Relaxed structures: Sb3N5

Films of Sb3N5 with (001) faces were cut to different thicknesses. Each has the bulk's composition, and bare surfaces. The in-plane lattice was held at the bulk's, and all atoms relaxed.

The (001) surface of Sb3N5 (Cmcm), 5.2 Å film, relaxed in PBEsol (VASP):
8
Lattice="4.0131 0 0 -2.0065 5.285 0 0 0 16.8564" pbc="T T F"
Sb 0 1.374 6.762
N 2.007 2.031 6.804
N 2.007 4.721 6.812
N 0 2.671 8.428
Sb 2.007 3.532 8.428
N 2.007 4.721 10.045
Sb 0 1.374 10.094
N 2.007 2.031 10.052

The (001) surface of Sb3N5 (Cmcm), 10.4 Å film, relaxed in PBEsol (VASP):
16
Lattice="4.0131 0 0 -2.0065 5.285 0 0 0 22.0415" pbc="T T F"
N 2.007 4.474 6.693
Sb 0 1.101 6.975
N 2.007 1.706 6.97
Sb 2.007 3.339 8.333
N 0 2.542 8.517
N 2.007 4.793 9.785
N 2.007 2.09 10.267
Sb 0 1.463 10.443
Sb 2.007 3.822 11.599
N 0 3.195 11.774
N 0 0.492 12.257
N 2.007 2.743 13.524
Sb 0 1.946 13.708
N 0 3.579 15.071
Sb 2.007 4.184 15.067
N 0 0.811 15.349

The (001) surface of Sb3N5 (Cmcm), 15.6 Å film, relaxed in PBEsol (VASP):
24
Lattice="4.0131 0 0 -2.0065 5.285 0 0 0 27.2266" pbc="T T F"
N 2.007 4.56 6.695
Sb 0 1.191 6.951
N 2.007 1.797 6.963
Sb 2.007 3.427 8.34
N 0 2.624 8.501
N 2.007 4.854 9.797
N 2.007 2.182 10.272
Sb 0 1.534 10.4
Sb 2.007 3.911 11.651
N 0 3.283 11.793
N 0 0.584 12.197
Sb 0 2.019 13.613
N 2.007 2.823 13.613
N 0 0.584 15.029
N 0 3.283 15.434
Sb 2.007 3.911 15.576
Sb 0 1.534 16.827
N 2.007 2.182 16.955
N 2.007 4.854 17.43
N 0 2.624 18.725
Sb 2.007 3.427 18.887
Sb 0 1.191 20.276
N 2.007 1.797 20.263
N 2.007 4.56 20.532
